Monoclinic NaAgF2 from first principles

The starting structure is a calculated one from the Alexandria database (agm002147488).

How was it computed?
PBEsol: plane-wave DFT (our DFT code), gave the structure
HSE06: hybrid DFT (VASP), at the PBEsol geometry
PET-MAD-S 1.6: machine-learned potential, relaxed for itself
r2SCAN: meta-GGA DFT (our DFT code), relaxed for itself

Computing times, on virtual CPUs of a shared AMD EPYC server
Method | k-points | One run
PBEsol (our DFT code) | 8×11×5 | 39 s on 1 CPU
r2SCAN (our DFT code) | 8×11×5 | 36 s on 1 CPU
HSE06 (VASP) | 8×10×6 | not given
HISS (our DFT code) | 8×10×5 | 2.6 min on 6 CPUs
PET-MAD-S 1.6 | n/a | under 1 s on 1 CPU
One run is the wall time to compute the 8-atom cell from scratch, at fixed geometry with those k-points, plus any analysis of its bands, orbitals and charges, which differs between methods. HSE06 (VASP) takes its exact exchange from every second k-point along each axis.

What does the calculation predict?
Property | Method and value
Band gap (eV) | PBEsol gives 0.65, HSE06 gives 2.52, r2SCAN gives 1.29
Formation energy (eV/atom) | PBEsol gives −1.781, PET-MAD-S 1.6 gives −2.069, r2SCAN gives −2.046
Volume per atom (Å³) | PBEsol gives 13.28, PET-MAD-S 1.6 gives 13.31, r2SCAN gives 13.32
Bulk modulus (GPa) | PBEsol gives 63, PET-MAD-S 1.6 gives 63, r2SCAN gives 65
Harmonic-mean electron mass (m_e) | PBEsol gives 0.579, r2SCAN gives 0.614
Shear modulus (GPa) | PBEsol gives 17, PET-MAD-S 1.6 gives 19, r2SCAN gives 18

In PBEsol the gap is indirect; the valence edge is mainly Ag d and F p.

What is known of its stability?
At 0 K, PBEsol finds no imaginary vibration at the zone centre. The hybrid HISS in our DFT code relaxes the crystal into a higher symmetry, or very nearly so.

Where are the atoms?
The crystal is monoclinic, P21/m (No. 11), with a = 4.631 Å, b = 3.269 Å, c = 7.056 Å, β = 95.9°. Its sites are F 2e (0.268, 1/4, 0.614), 2e (0.191, 1/4, 0.159); Na 2e (0.232, 3/4, 0.384); Ag 2e (0.689, 1/4, 0.116). Na has 6 F at 2.28 to 2.32 Å.